Relaxed structures: InTe

In InTe, one In atom in 16 was replaced by Cu, Pt or Au. All runs used one cell of 32 atoms, in which the atoms and the lattice relaxed.

InTe (Fm-3m), relaxed in vdW-DF3-opt2 (Quantum ESPRESSO):
{"group": "Fm-3m", "cell": {"a": 6.227}, "sites": [["In", "4a", 0, 0, 0], ["Te", "4b", 0, 0, 0.5]]}

Cu substituting for In in InTe (Fm-3m), 1 in 16, relaxed in r2SCAN (our DFT code):
{"group": "R3m", "cell": {"a": 17.489, "c": 10.71}, "sites": [["Cu", "3a", 0, 0, 0.0042], ["In", "9b", 0.0829, 0.1657, 0.6678], ["In", "9b", 0.1658, 0.0829, 0.3308], ["In", "9b", 0.167, 0.334, 0.3332], ["In", "18c", 0, 0.2487, 0.9993], ["Te", "3a", 0, 0, 0.4993], ["Te", "9b", 0, 0.5, 0.4993], ["Te", "9b", 0.0789, 0.1578, 0.1571], ["Te", "9b", 0.1586, 0.0793, 0.8407], ["Te", "18c", 0.0833, 0.4167, 0.1658]]}

Cu substituting for In in InTe (Fm-3m), 1 in 16, relaxed in HSE06 (our DFT code):
{"group": "R3m", "cell": {"a": 17.445, "c": 10.686}, "sites": [["Cu", "3a", 0, 0, 0.0077], ["In", "9b", 0.0829, 0.1657, 0.6677], ["In", "9b", 0.1658, 0.0829, 0.3308], ["In", "9b", 0.1672, 0.3344, 0.3335], ["In", "18c", 0.0001, 0.2486, 0.9993], ["Te", "3a", 0, 0, 0.4992], ["Te", "9b", 0, 0.5, 0.4991], ["Te", "9b", 0.0793, 0.1586, 0.1578], ["Te", "9b", 0.1598, 0.0799, 0.8393], ["Te", "18c", 0.0833, 0.4167, 0.1656]]}

Pt substituting for In in InTe (Fm-3m), 1 in 16, relaxed in r2SCAN (our DFT code):
{"group": "Im-3m", "cell": {"a": 12.369}, "sites": [["In", "6b", 0, 0, 0.5], ["In", "24h", 0, 0.2492, 0.2492], ["Pt", "2a", 0, 0, 0], ["Te", "8c", 0.25, 0.25, 0.25], ["Te", "12d", 0, 0.25, 0.5], ["Te", "12e", 0, 0, 0.2304]]}

Pt substituting for In in InTe (Fm-3m), 1 in 16, relaxed in PBEsol (our DFT code):
{"group": "Im-3m", "cell": {"a": 12.236}, "sites": [["In", "6b", 0, 0, 0.5], ["In", "24h", 0, 0.2494, 0.2494], ["Pt", "2a", 0, 0, 0], ["Te", "8c", 0.25, 0.25, 0.25], ["Te", "12d", 0, 0.25, 0.5], ["Te", "12e", 0, 0, 0.2289]]}

Pt substituting for In in InTe (Fm-3m), 1 in 16, relaxed in vdW-DF3-opt2 (Quantum ESPRESSO):
{"group": "Im-3m", "cell": {"a": 12.371}, "sites": [["In", "6b", 0, 0, 0.5], ["In", "24h", 0, 0.2495, 0.2495], ["Pt", "2a", 0, 0, 0], ["Te", "8c", 0.25, 0.25, 0.25], ["Te", "12d", 0, 0.25, 0.5], ["Te", "12e", 0, 0, 0.2295]]}

Pt substituting for In in InTe (Fm-3m), 1 in 16, relaxed in HSE06 (our DFT code):
{"group": "Im-3m", "cell": {"a": 12.334}, "sites": [["In", "6b", 0, 0, 0.5], ["In", "24h", 0, 0.2493, 0.2493], ["Pt", "2a", 0, 0, 0], ["Te", "8c", 0.25, 0.25, 0.25], ["Te", "12d", 0, 0.25, 0.5], ["Te", "12e", 0, 0, 0.2291]]}

Au substituting for In in InTe (Fm-3m), 1 in 16, relaxed in r2SCAN (our DFT code):
{"group": "Im-3m", "cell": {"a": 12.391}, "sites": [["Au", "2a", 0, 0, 0], ["In", "6b", 0, 0, 0.5], ["In", "24h", 0, 0.2491, 0.2491], ["Te", "8c", 0.25, 0.25, 0.25], ["Te", "12d", 0, 0.25, 0.5], ["Te", "12e", 0, 0, 0.244]]}

Au substituting for In in InTe (Fm-3m), 1 in 16, relaxed in PBEsol (our DFT code):
{"group": "Im-3m", "cell": {"a": 12.248}, "sites": [["Au", "2a", 0, 0, 0], ["In", "6b", 0, 0, 0.5], ["In", "24h", 0, 0.2494, 0.2494], ["Te", "8c", 0.25, 0.25, 0.25], ["Te", "12d", 0, 0.25, 0.5], ["Te", "12e", 0, 0, 0.2414]]}

Au substituting for In in InTe (Fm-3m), 1 in 16, relaxed in vdW-DF3-opt2 (Quantum ESPRESSO):
{"group": "Im-3m", "cell": {"a": 12.385}, "sites": [["Au", "2a", 0, 0, 0], ["In", "6b", 0, 0, 0.5], ["In", "24h", 0, 0.2494, 0.2494], ["Te", "8c", 0.25, 0.25, 0.25], ["Te", "12d", 0, 0.25, 0.5], ["Te", "12e", 0, 0, 0.2424]]}

Au substituting for In in InTe (Fm-3m), 1 in 16, relaxed in HSE06 (our DFT code):
{"group": "Im-3m", "cell": {"a": 12.358}, "sites": [["Au", "2a", 0, 0, 0], ["In", "6b", 0, 0, 0.5], ["In", "24h", 0, 0.2491, 0.2491], ["Te", "8c", 0.25, 0.25, 0.25], ["Te", "12d", 0, 0.25, 0.5], ["Te", "12e", 0, 0, 0.244]]}
